Relaxed structures: YInN2

In YInN2, every In atom was replaced by Al or Ga. Each began in the structure of YInN2, and the atoms and the lattice relaxed within its symmetry.

YGaN2 (C2/m), held on the lattice of YInN2, relaxed in r2SCAN (VASP):
{"group": "C2/m", "cell": {"a": 5.774, "b": 10.285, "c": 5.826, "beta": 108.14}, "sites": [["Ga", "2a", 0, 0, 0], ["Ga", "4h", 0, 0.1371, 0.5], ["N", "4i", 0.2295, 0, 0.7415], ["N", "8j", 0.2164, 0.1566, 0.2483], ["Y", "2d", 0, 0.5, 0.5], ["Y", "4g", 0, 0.3257, 0]]}

YGaN2 (C2/m), held on the lattice of YInN2, relaxed in PBEsol (VASP):
{"group": "C2/m", "cell": {"a": 5.732, "b": 10.238, "c": 5.796, "beta": 108.11}, "sites": [["Ga", "2a", 0, 0, 0], ["Ga", "4h", 0, 0.1403, 0.5], ["N", "4i", 0.2297, 0, 0.743], ["N", "8j", 0.2205, 0.1581, 0.2491], ["Y", "2d", 0, 0.5, 0.5], ["Y", "4g", 0, 0.3266, 0]]}
